Relaxed structures: Cd4ZnSeTe4

Films of Cd4ZnSeTe4 with (010) faces were cut to different thicknesses. Each has the bulk's composition, and bare surfaces. Indices refer to the conventional cell of the ordered crystal (Cm). The in-plane lattice was held at the bulk's, and all atoms relaxed.

The (010) surface of Cd4ZnSeTe4 (Cm), 4.5 Å film, relaxed in HSE06:
20
Lattice="13.5788 0.0014 0 -3.0357 10.6316 0 0 0 15.2339" pbc="T T F"
Te 3.247 3.617 6.053
Te -1.445 9.932 6.116
Te 4.706 8.004 6.23
Te 9.446 1.661 6.32
Se 10.763 5.634 6.627
Cd 3.556 1.033 7.052
Cd 5.02 5.423 7.231
Cd -1.051 7.444 7.304
Cd 6.611 9.702 7.348
Zn 11.106 3.372 7.406
Zn 2.798 8.687 7.828
Cd 7.256 2.129 7.93
Cd 1.339 4.386 7.886
Cd 13.327 0.108 8.003
Cd 8.828 6.35 8.182
Se 5.491 0.317 8.606
Te 1.139 6.976 8.914
Te -0.566 2.687 9.004
Te 6.862 4.617 9.117
Te 8.518 8.933 9.181

The (010) surface of Cd4ZnSeTe4 (Cm), 4.5 Å film, relaxed in PBEsol:
20
Lattice="13.4198 0 0 -3.0012 10.5102 0 0 0 15.2339" pbc="T T F"
Te 3.211 3.568 6.045
Te -1.432 9.817 6.117
Te 4.65 7.918 6.228
Te 9.342 1.646 6.317
Se 10.636 5.562 6.601
Cd 3.515 1.017 7.075
Cd 4.953 5.363 7.241
Cd -1.043 7.356 7.317
Zn 10.977 3.335 7.416
Cd 6.534 9.596 7.366
Zn 2.766 8.59 7.818
Cd 7.168 2.101 7.917
Cd 1.325 4.341 7.868
Cd 13.163 0.108 7.993
Cd 8.724 6.272 8.158
Se 5.426 0.307 8.633
Te 1.132 6.901 8.916
Te -0.56 2.663 9.006
Te 6.778 4.562 9.117
Te 8.421 8.823 9.188

The (010) surface of Cd4ZnSeTe4 (Cm), 4.5 Å film, relaxed in r2SCAN:
20
Lattice="13.5567 -0.0011 0 -3.0327 10.6112 0 0 0 15.2339" pbc="T T F"
Te 3.246 3.603 6.042
Te -1.449 9.906 6.108
Te 4.692 7.994 6.233
Te 9.447 1.663 6.315
Se 10.752 5.611 6.628
Cd 3.544 1.025 7.064
Cd 4.999 5.416 7.245
Cd -1.052 7.43 7.323
Zn 11.087 3.366 7.412
Cd 6.595 9.689 7.366
Zn 2.793 8.672 7.822
Cd 7.242 2.124 7.911
Cd 1.333 4.384 7.868
Cd 13.294 0.109 7.989
Cd 8.806 6.33 8.17
Se 5.49 0.306 8.606
Te 1.152 6.969 8.919
Te -0.57 2.689 9.001
Te 6.846 4.6 9.126
Te 8.508 8.908 9.191

The (010) surface of Cd4ZnSeTe4 (Cm), 6.7 Å film, relaxed in HSE06:
30
Lattice="13.5788 0.0014 0 -3.0357 10.6316 0 0 0 17.4678" pbc="T T F"
Te 3.026 3.607 6.227
Te -1.483 10.025 6.244
Te 9.142 1.77 6.27
Te 4.341 8.144 6.365
Se 10.643 5.672 6.456
Cd 4.937 5.492 6.881
Cd -1.032 7.377 6.924
Cd 6.539 9.745 6.909
Cd 3.691 1.014 6.953
Zn 11.052 3.372 7.017
Se 5.529 0.383 8.734
Cd 7.73 2.015 8.734
Te -0.681 2.648 8.734
Cd 1.787 4.126 8.734
Te 6.891 4.743 8.734
Cd 9.355 6.174 8.734
Te 1.045 6.896 8.734
Zn 3.194 8.582 8.734
Te 8.487 8.913 8.734
Cd -2.757 10.55 8.734
Cd 3.691 1.014 10.515
Zn 11.052 3.372 10.451
Cd -1.032 7.377 10.544
Cd 4.937 5.492 10.586
Cd 6.539 9.745 10.559
Se 10.643 5.672 11.012
Te 4.341 8.144 11.103
Te 9.142 1.77 11.197
Te 3.026 3.607 11.241
Te -1.483 10.025 11.223

The (010) surface of Cd4ZnSeTe4 (Cm), 6.7 Å film, relaxed in PBEsol:
30
Lattice="13.4198 0 0 -3.0012 10.5102 0 0 0 17.4678" pbc="T T F"
Te 2.978 3.566 6.233
Te 9.038 1.755 6.282
Te -1.477 9.916 6.254
Te 4.271 8.06 6.381
Se 10.508 5.6 6.453
Cd 4.86 5.436 6.938
Cd 3.636 1.007 7.006
Cd -1.039 7.298 6.982
Cd 6.45 9.637 6.971
Zn 10.917 3.335 7.069
Se 5.487 0.368 8.734
Cd 7.666 1.973 8.734
Te -0.651 2.62 8.734
Cd 1.796 4.078 8.734
Te 6.825 4.672 8.734
Cd 9.269 6.082 8.734
Te 1.054 6.818 8.734
Zn 3.17 8.477 8.734
Te 8.413 8.795 8.734
Cd -2.703 10.431 8.734
Zn 10.917 3.335 10.399
Cd 3.636 1.007 10.461
Cd 4.86 5.436 10.53
Cd -1.039 7.298 10.486
Cd 6.45 9.637 10.496
Se 10.508 5.6 11.014
Te 4.271 8.06 11.087
Te 9.038 1.755 11.186
Te 2.978 3.566 11.234
Te -1.477 9.916 11.214

The (010) surface of Cd4ZnSeTe4 (Cm), 6.7 Å film, relaxed in r2SCAN:
30
Lattice="13.5567 -0.0011 0 -3.0327 10.6112 0 0 0 17.4678" pbc="T T F"
Te 3.016 3.598 6.219
Te -1.483 10.004 6.238
Te 9.138 1.773 6.267
Te 4.319 8.141 6.371
Se 10.628 5.645 6.453
Cd 4.908 5.492 6.907
Cd 6.519 9.732 6.941
Cd 3.68 1.011 6.975
Zn 11.025 3.365 7.044
Cd -1.042 7.362 6.952
Se 5.534 0.375 8.734
Cd 7.734 2 8.734
Te -0.681 2.646 8.734
Cd 1.798 4.113 8.734
Te 6.879 4.725 8.734
Cd 9.35 6.141 8.734
Te 1.059 6.886 8.734
Zn 3.192 8.568 8.734
Te 8.487 8.882 8.734
Cd -2.738 10.53 8.734
Zn 11.025 3.365 10.424
Cd 3.68 1.011 10.493
Cd -1.042 7.362 10.516
Cd 6.519 9.732 10.527
Cd 4.908 5.492 10.56
Se 10.628 5.645 11.015
Te 4.319 8.141 11.097
Te 9.138 1.773 11.201
Te 3.016 3.598 11.249
Te -1.483 10.004 11.23

The (010) surface of Cd4ZnSeTe4 (Cm), 8.9 Å film, relaxed in HSE06:
40
Lattice="13.5788 0.0014 0 -3.0357 10.6316 0 0 0 19.7017" pbc="T T F"
Te -1.475 10.044 6.135
Te 9.17 1.748 6.19
Te 3.085 3.606 6.164
Te 4.329 8.117 6.333
Se 10.648 5.68 6.428
Cd 4.919 5.5 7.029
Cd -1.102 7.44 7.018
Cd 6.469 9.748 7.012
Cd 3.617 1.03 7.08
Zn 10.988 3.39 7.092
Cd 0.106 0.01 8.458
Cd 7.622 2.003 8.525
Cd 1.652 4.202 8.496
Cd 9.291 6.209 8.61
Zn 3.088 8.597 8.607
Se 5.469 0.38 8.813
Te -0.765 2.711 8.823
Te 6.879 4.733 8.845
Te 0.955 6.944 8.819
Te 8.425 8.921 8.8
Te 9.262 1.628 10.883
Te 3.153 3.604 10.902
Se 10.741 5.696 10.889
Te 4.507 8.028 10.879
Te -1.428 10.048 10.856
Cd 4.019 0.893 11.092
Zn 11.395 3.282 11.095
Cd 5.378 5.327 11.244
Cd -0.685 7.318 11.177
Cd 6.924 9.518 11.206
Cd 8.888 6.347 12.622
Zn 2.681 8.705 12.61
Cd 13.226 0.185 12.672
Cd 7.205 2.125 12.684
Cd 1.198 4.431 12.69
Se 5.376 0.363 13.273
Te 12.636 2.802 13.368
Te 0.863 7.063 13.511
Te 8.357 8.923 13.537
Te 6.832 4.729 13.567

The (010) surface of Cd4ZnSeTe4 (Cm), 8.9 Å film, relaxed in PBEsol:
40
Lattice="13.4198 0 0 -3.0012 10.5102 0 0 0 19.7017" pbc="T T F"
Te 9.066 1.734 6.211
Te 3.046 3.56 6.18
Te -1.466 9.932 6.16
Se 10.519 5.61 6.431
Te 4.261 8.033 6.362
Cd 3.557 1.021 7.15
Zn 10.849 3.357 7.145
Cd 4.839 5.443 7.094
Cd -1.108 7.361 7.088
Cd 6.376 9.647 7.088
Cd 0.113 0.016 8.474
Cd 7.543 1.968 8.534
Cd 1.647 4.151 8.502
Cd 9.196 6.126 8.613
Zn 3.06 8.494 8.626
Se 5.416 0.366 8.84
Te -0.75 2.685 8.843
Te 0.958 6.864 8.843
Te 8.338 8.809 8.826
Te 6.806 4.67 8.864
Te -1.404 9.925 10.838
Te 9.168 1.609 10.859
Te 3.128 3.554 10.875
Se 10.626 5.621 10.862
Te 4.459 7.94 10.858
Cd 3.987 0.871 11.088
Zn 11.271 3.239 11.076
Cd 5.323 5.271 11.228
Cd -0.667 7.223 11.168
Cd 6.856 9.406 11.199
Cd 13.049 0.188 12.608
Cd 7.103 2.106 12.614
Cd 1.166 4.391 12.614
Cd 8.767 6.277 12.552
Zn 2.638 8.612 12.557
Se 5.31 0.355 13.271
Te 12.472 2.778 13.339
Te 6.744 4.677 13.541
Te 0.856 6.989 13.491
Te 8.255 8.815 13.522

The (010) surface of Cd4ZnSeTe4 (Cm), 8.9 Å film, relaxed in r2SCAN:
40
Lattice="13.5567 -0.0011 0 -3.0327 10.6112 0 0 0 19.7017" pbc="T T F"
Te -1.477 10.021 6.129
Te 9.168 1.753 6.186
Te 3.083 3.594 6.158
Te 4.303 8.114 6.347
Se 10.636 5.654 6.424
Cd 3.599 1.026 7.11
Zn 10.961 3.386 7.113
Cd 4.888 5.501 7.063
Cd -1.115 7.428 7.052
Cd 6.441 9.74 7.05
Cd 0.11 0.015 8.454
Cd 7.618 1.991 8.521
Cd 1.659 4.189 8.493
Cd 9.287 6.181 8.609
Zn 3.084 8.58 8.619
Se 5.47 0.368 8.821
Te -0.768 2.712 8.825
Te 0.965 6.932 8.827
Te 8.417 8.892 8.805
Te 6.869 4.718 8.851
Te 9.259 1.626 10.875
Te 3.155 3.587 10.897
Se 10.732 5.673 10.88
Te 4.494 8.017 10.877
Te -1.425 10.025 10.851
Cd 4.025 0.876 11.092
Zn 11.379 3.274 11.083
Cd 5.372 5.32 11.247
Cd -0.676 7.297 11.181
Cd 6.921 9.494 11.209
Cd 13.183 0.194 12.639
Cd 8.861 6.331 12.592
Zn 2.666 8.692 12.589
Cd 7.18 2.122 12.65
Cd 1.179 4.435 12.652
Se 5.374 0.349 13.278
Te 12.597 2.808 13.355
Te 0.873 7.059 13.516
Te 8.345 8.899 13.544
Te 6.818 4.715 13.573
